Relaxed structures: FeCoSi

Films of FeCoSi with (10-10) faces were cut to different thicknesses. Each has the bulk's composition, and bare surfaces. Indices refer to the conventional cell of the ordered crystal (P-62m). The in-plane lattice was held at the bulk's, and all atoms relaxed.

The (10-10) surface of FeCoSi (P-62m), 5.1 Å film, spin-polarized, relaxed in PBEsol:
9
Lattice="5.8569 0 0 0 3.3681 0 0 0 17.1726" pbc="T T F"
Fe 4.253 0 6.827
Si 0.043 1.684 6.869
Co 2.219 1.684 7.244
Fe 0.407 0 8.586
Si 2.717 0 8.586
Co 4.347 1.684 8.586
Co 2.219 1.684 9.928
Fe 4.253 0 10.346
Si 0.043 1.684 10.303

The (10-10) surface of FeCoSi (P-62m), 5.1 Å film, spin-polarized, relaxed in r2SCAN (doubtful):
9
Lattice="5.9134 0 0 0 3.3791 0 0 0 17.1726" pbc="T T F"
Fe 4.237 0 6.634
Si 5.909 1.69 6.726
Co 2.217 1.69 7.225
Fe 0.448 0 8.586
Si 2.894 0 8.586
Co 4.455 1.69 8.586
Co 2.217 1.69 9.948
Si 5.909 1.69 10.447
Fe 4.237 0 10.538

The (10-10) surface of FeCoSi (P-62m), 10.1 Å film, spin-polarized, relaxed in PBEsol:
18
Lattice="5.8569 0 0 0 3.3681 0 0 0 22.2454" pbc="T T F"
Fe 4.293 0 6.805
Si 0.078 1.684 6.866
Co 2.26 1.684 7.247
Fe 0.472 0 8.579
Si 2.831 0 8.618
Co 4.385 1.684 8.587
Co 2.138 1.684 9.876
Si 5.817 1.684 10.276
Fe 4.082 0 10.67
Fe 1.154 0 11.575
Si 2.888 1.684 11.97
Co 5.066 1.684 12.369
Si 5.76 0 13.627
Fe 3.401 0 13.666
Co 1.456 1.684 13.659
Co 5.189 1.684 14.998
Fe 1.364 0 15.441
Si 3.006 1.684 15.379

The (10-10) surface of FeCoSi (P-62m), 10.1 Å film, spin-polarized, relaxed in r2SCAN (doubtful):
18
Lattice="5.9134 0 0 0 3.3791 0 0 0 22.2454" pbc="T T F"
Fe 4.221 0 6.599
Si 5.896 1.69 6.688
Co 2.222 1.69 7.203
Fe 0.5 0 8.502
Co 4.453 1.69 8.541
Si 2.936 0 8.616
Co 2.203 1.69 9.873
Si 5.911 1.69 10.248
Fe 4.182 0 10.689
Fe 1.225 0 11.556
Si 2.955 1.69 11.998
Co 5.16 1.69 12.373
Si 5.893 0 13.63
Fe 3.457 0 13.743
Co 1.496 1.69 13.704
Co 5.179 1.69 15.042
Fe 1.264 0 15.647
Si 2.939 1.69 15.557

The (10-10) surface of FeCoSi (P-62m), 15.2 Å film, spin-polarized, relaxed in PBEsol:
27
Lattice="5.8569 0 0 0 3.3681 0 0 0 27.3182" pbc="T T F"
Fe 4.306 0 6.804
Si 0.088 1.684 6.862
Co 2.269 1.684 7.249
Fe 0.484 0 8.577
Si 2.846 0 8.616
Co 4.399 1.684 8.589
Co 2.153 1.684 9.874
Si 5.833 1.684 10.28
Fe 4.102 0 10.674
Fe 1.174 0 11.576
Si 2.9 1.684 11.971
Co 5.083 1.684 12.369
Fe 3.424 0 13.659
Si 5.831 0 13.659
Co 1.463 1.684 13.659
Co 5.083 1.684 14.949
Si 2.9 1.684 15.348
Fe 1.174 0 15.742
Fe 4.102 0 16.645
Si 5.833 1.684 17.039
Co 2.153 1.684 17.445
Fe 0.484 0 18.741
Si 2.846 0 18.702
Co 4.399 1.684 18.729
Co 2.269 1.684 20.069
Fe 4.306 0 20.514
Si 0.088 1.684 20.456

The (10-10) surface of FeCoSi (P-62m), 15.2 Å film, spin-polarized, relaxed in r2SCAN:
27
Lattice="5.9134 0 0 0 3.3791 0 0 0 27.3182" pbc="T T F"
Fe 4.229 0 6.584
Si 5.902 1.69 6.679
Co 2.227 1.69 7.184
Fe 0.504 0 8.491
Co 4.453 1.69 8.522
Si 2.942 0 8.6
Co 2.193 1.69 9.844
Si 5.905 1.69 10.235
Fe 4.182 0 10.669
Fe 1.217 0 11.541
Si 2.954 1.69 11.957
Co 5.161 1.69 12.356
Fe 3.462 0 13.659
Si 5.908 0 13.659
Co 1.503 1.69 13.659
Co 5.161 1.69 14.963
Si 2.954 1.69 15.362
Fe 1.217 0 15.777
Fe 4.182 0 16.649
Si 5.905 1.69 17.083
Co 2.193 1.69 17.475
Si 2.942 0 18.718
Fe 0.504 0 18.827
Co 4.453 1.69 18.796
Co 2.227 1.69 20.135
Si 5.902 1.69 20.639
Fe 4.229 0 20.734

The (10-10) surface of FeCoSi (P-62m), 20.3 Å film, spin-polarized, relaxed in PBEsol:
36
Lattice="5.8569 0 0 0 3.3681 0 0 0 32.391" pbc="T T F"
Fe 4.313 0 6.806
Si 0.095 1.684 6.864
Co 2.276 1.684 7.252
Fe 0.49 0 8.579
Si 2.853 0 8.619
Co 4.406 1.684 8.591
Co 2.16 1.684 9.876
Si 5.84 1.684 10.281
Fe 4.108 0 10.676
Fe 1.18 0 11.578
Si 2.905 1.684 11.972
Co 5.089 1.684 12.37
Fe 3.429 0 13.658
Si 5.837 0 13.658
Co 1.47 1.684 13.662
Co 5.093 1.684 14.949
Si 2.909 1.684 15.351
Fe 1.185 0 15.745
Fe 4.113 0 16.646
Si 5.838 1.684 17.04
Co 2.164 1.684 17.442
Fe 0.501 0 18.733
Si 2.909 0 18.733
Co 4.398 1.684 18.729
Co 2.161 1.684 20.022
Si 5.834 1.684 20.419
Fe 4.109 0 20.813
Fe 1.18 0 21.715
Si 2.912 1.684 22.11
Co 5.088 1.684 22.515
Fe 3.419 0 23.813
Si 5.781 0 23.772
Co 1.477 1.684 23.8
Co 5.205 1.684 25.139
Si 3.024 1.684 25.527
Fe 1.384 0 25.585

The (10-10) surface of FeCoSi (P-62m), 20.3 Å film, spin-polarized, relaxed in r2SCAN:
36
Lattice="5.9134 0 0 0 3.3791 0 0 0 32.391" pbc="T T F"
Fe 4.23 0 6.558
Si 5.904 1.69 6.653
Co 2.228 1.69 7.156
Fe 0.505 0 8.467
Co 4.453 1.69 8.496
Si 2.94 0 8.571
Co 2.198 1.69 9.819
Si 5.908 1.69 10.208
Fe 4.183 0 10.643
Fe 1.219 0 11.516
Si 2.956 1.69 11.936
Co 5.164 1.69 12.328
Fe 3.462 0 13.641
Si 5.91 0 13.637
Co 1.502 1.69 13.636
Co 5.156 1.69 14.934
Si 2.952 1.69 15.346
Fe 1.22 0 15.755
Fe 4.176 0 16.636
Si 5.909 1.69 17.045
Co 2.199 1.69 17.457
Fe 0.505 0 18.75
Si 2.953 0 18.754
Co 4.459 1.69 18.755
Co 2.207 1.69 20.063
Si 5.913 1.69 20.455
Fe 4.176 0 20.875
Fe 1.227 0 21.748
Si 2.951 1.69 22.183
Co 5.155 1.69 22.572
Si 5.897 0 23.82
Fe 3.462 0 23.924
Co 1.497 1.69 23.896
Co 5.185 1.69 25.235
Si 2.947 1.69 25.738
Fe 1.273 0 25.833
